Relaxed structures: AuCuSn2

The amount of Li in AuCuSn2 was varied, by putting it in place of one Au atom (site 2 of 3) in cells of 36 and 24 atoms. In each cell the atoms and the lattice relaxed.

AuCuSn2 (P3m1), relaxed in PBE (VASP):
{"group": "P3m1", "cell": {"a": 4.311, "c": 16.035}, "sites": [["Au", "1a", 0, 0, 0.004], ["Au", "1a", 0, 0, 0.4907], ["Au", "1a", 0, 0, 0.6722], ["Cu", "1a", 0, 0, 0.1705], ["Cu", "1a", 0, 0, 0.3249], ["Cu", "1a", 0, 0, 0.8377], ["Sn", "1b", "1/3", "2/3", 0.0944], ["Sn", "1b", "1/3", "2/3", 0.4012], ["Sn", "1b", "1/3", "2/3", 0.7615], ["Sn", "1c", "2/3", "1/3", 0.2479], ["Sn", "1c", "2/3", "1/3", 0.5814], ["Sn", "1c", "2/3", "1/3", 0.9136]]}

Li substituting for Au (site 2 of 3) in AuCuSn2 (P3m1), 11.1% Li, relaxed in PBE (VASP):
{"group": "P31m", "cell": {"a": 7.436, "c": 16.068}, "sites": [["Au", "1a", 0, 0, 0.3359], ["Au", "1a", 0, 0, 0.9956], ["Au", "2b", "1/3", "2/3", 0.3273], ["Au", "2b", "1/3", "2/3", 0.5097], ["Au", "2b", "1/3", "2/3", 0.9963], ["Cu", "1a", 0, 0, 0.1637], ["Cu", "1a", 0, 0, 0.6704], ["Cu", "1a", 0, 0, 0.8278], ["Cu", "2b", "1/3", "2/3", 0.1624], ["Cu", "2b", "1/3", "2/3", 0.6757], ["Cu", "2b", "1/3", "2/3", 0.8298], ["Li", "1a", 0, 0, 0.5054], ["Sn", "3c", 0, 0.3332, 0.086], ["Sn", "3c", 0, 0.3348, 0.7511], ["Sn", "3c", 0, 0.3356, 0.4176], ["Sn", "3c", 0, 0.6664, 0.9056], ["Sn", "3c", 0, 0.6696, 0.5994], ["Sn", "3c", 0, 0.6698, 0.2399]]}

Li substituting for Au (site 2 of 3) in AuCuSn2 (P3m1), 16.7% Li, relaxed in PBE (VASP):
24
Lattice="4.2952 0 0 -2.1476 3.7198 0 0 0 32.0103" pbc="T T T"
Au 0 0 0.104
Sn 0 2.48 1.556
Cu 0 0 2.78
Sn 2.148 1.24 4.081
Cu 0 0 5.29
Sn 0 2.48 6.438
Li 0 0 7.908
Sn 2.148 1.24 9.314
Au 0 0 10.642
Sn 0 2.48 12.101
Cu 0 0 13.345
Sn 2.148 1.24 14.571
Au 0 0 16.021
Sn 0 2.48 17.471
Cu 0 0 18.702
Sn 2.148 1.24 19.941
Cu 0 0 21.182
Sn 0 2.48 22.415
Au 0 0 23.852
Sn 2.148 1.24 25.309
Au 0 0 26.774
Sn 0 2.48 28.213
Cu 0 0 29.436
Sn 2.148 1.24 30.67
